Relaxed structures: Ge2SSe

Films of Ge2SSe with (010) faces were cut to different thicknesses. Each has the bulk's composition, and bare surfaces. Indices refer to the conventional cell of the ordered crystal (Cm). On the cubic axes of the simpler crystal in which S and Se aren't told apart, (010) is of the type {110}. The in-plane lattice was held at the bulk's, and all atoms relaxed.

The (010) surface of Ge2SSe (Cm), 3.8 Å film, relaxed in PBEsol (GPAW):
8
Lattice="6.6383 0.0021 0 -2.2187 6.4189 0 0 0 14.9199" pbc="T T F"
Ge 3.364 0.086 6.568
Ge -0.983 3.197 6.611
Se 3.227 4.962 6.625
S 1.022 1.791 6.894
S -0.088 5 8.026
Se 4.336 1.753 8.295
Ge -2.093 6.406 8.309
Ge 2.254 3.295 8.352

The (010) surface of Ge2SSe (Cm), 5.8 Å film, relaxed in PBEsol (GPAW):
12
Lattice="6.6383 0.0021 0 -2.2187 6.4189 0 0 0 16.8398" pbc="T T F"
Se 3.187 5.052 6.525
Ge -0.844 3.185 6.619
Ge 1.207 6.317 6.617
S 0.951 1.873 6.677
Ge -0.016 0.142 8.42
Se 4.364 1.71 8.42
Ge 2.132 3.342 8.42
S -0.032 4.898 8.42
S 0.951 1.873 10.163
Ge -0.844 3.185 10.221
Ge 1.207 6.317 10.222
Se 3.187 5.052 10.315

The (010) surface of Ge2SSe (Cm), 7.7 Å film, relaxed in PBEsol (GPAW):
16
Lattice="6.6383 0.0021 0 -2.2187 6.4189 0 0 0 18.7598" pbc="T T F"
Se 3.237 4.974 6.49
Ge -0.914 3.241 6.604
Ge 1.135 6.41 6.595
S 1.017 1.793 6.669
Ge 0.077 0.052 8.182
Ge 2.204 3.297 8.203
S -0.072 4.971 8.193
Se 4.356 1.754 8.253
Se 3.246 4.963 10.507
Ge 3.314 0.087 10.557
S 1.037 1.761 10.567
Ge -1.032 3.261 10.578
S -0.093 5.003 12.091
Ge 0.195 0.032 12.156
Ge 2.244 3.201 12.164
Se 4.347 1.764 12.27

The (010) surface of Ge2SSe (Cm), 9.6 Å film, relaxed in PBEsol (GPAW):
20
Lattice="6.6383 0.0021 0 -2.2187 6.4189 0 0 0 20.6797" pbc="T T F"
Se 3.226 5.01 6.523
Ge -0.861 3.215 6.619
Ge 1.181 6.334 6.621
S 0.992 1.848 6.678
Ge 0.029 0.104 8.305
Se 4.365 1.72 8.336
Ge 2.153 3.315 8.324
S -0.043 4.921 8.325
S 0.95 1.868 10.34
Ge -0.922 3.194 10.34
Se 3.203 5.051 10.34
Ge 1.175 6.391 10.34
Se 4.365 1.72 12.343
Ge 0.029 0.104 12.375
Ge 2.153 3.315 12.356
S -0.043 4.921 12.355
S 0.992 1.848 14.002
Ge -0.861 3.215 14.061
Ge 1.181 6.334 14.059
Se 3.226 5.01 14.156
